SmMn2Ni4Ge4 (I-42m)

The starting structure is that of EuIn2Ir4Ge4 (I-42m), with Eu replaced by Sm, In replaced by Mn, and Ir replaced by Ni.

VASP relaxed the atoms and the lattice in PBE, with PBE PAW potentials (Mn_pv, Ni_pv, Ge_d, Sm_3), a 520 eV cutoff, Gaussian smearing of 0.1 eV and 6×6×6 k-points along the computed cell's own vectors. The spins are collinear and spin–orbit coupling is left out, so no moment has an orbital part. An atom's moment is the part within a sphere round it, so the atoms' moments needn't add up to the cell's. In a test, such moments on V to Ni lay typically 0.2 to 0.4 μB from measured ordered moments. In a test, a search of spin orders like the one below ended with antiparallel spins for three in four known antiferromagnets, and with parallel ones for seven in eight ferromagnets.

Computing times, on virtual CPUs of a shared server
Method | k-points | Work | Runs | Total CPU time
PBE (VASP) | 6×6×6 | 1 cell of 11 atoms, relaxed | 7 | 2.8 h
A total includes any relaxation, mostly from another method's geometry, and further runs for band edges, spin states, other properties or references, whose cells and meshes can differ.

The 4f electrons of Sm are frozen in the core, as in Sm³⁺, so no computed moment includes theirs. By Hund's rules the free ion has 0.71 μB, from spin and orbit together, and a crystal's field can lower that. The PBE formation energy is against the pure elements, each relaxed by the same method, and has no fitted corrections. In a test on known compounds, such values lay typically 0.05 eV per atom from measured enthalpies, and over 0.18 in one case of ten. It doesn't show whether the crystal is stable against other compounds.

Net spin moment of the 11-atom cell, without the 4f electrons of Sm: PBE gives 0.00 μB
Formation energy: PBE gives −0.303 eV/atom
Volume: PBE gives 15.99 Å³ per atom

In PBE the state given has antiparallel spins that cancel, and no gap or one of under 0.1 eV. Its spins started with sizes of 4 μB on Mn. The crystal was first relaxed from a start with parallel spins, and two other patterns of signs were then tried at that geometry. The lower lay 14 meV per atom of Mn below the first state, so it was relaxed in its turn and is the one given. The first had parallel spins, with a net moment of 8.15 μB for this cell. An order that wasn't tried may lie lower. The relaxation kept the symmetry of the atoms and their starting spins. Any distortions of under 0.02 Å were then averaged out.

The crystal is tetragonal (I-42m). Its 11-atom cell in extended XYZ format, in Å:
11
Lattice="-3.2851 3.2851 4.0745 3.2851 -3.2851 4.0745 3.2851 3.2851 -4.0745" pbc="T T T"
Mn 0 3.285 0
Mn 3.285 0 0
Ni -1.005 1.005 3.235
Ni 1.005 -1.005 3.235
Ni 1.005 1.005 4.914
Ni 2.28 2.28 0.84
Ge 1.986 1.986 -1.469
Ge 1.299 1.299 2.605
Ge 1.299 -1.299 5.544
Ge -1.299 1.299 5.544
Sm 0 0 0

Spin moments in μB, without the 4f electrons of Sm, in the same order of atoms:
PBE: 3.80 −3.80 0.00 0.00 0.00 0.00 0.00 0.00 0.00 0.00 0.00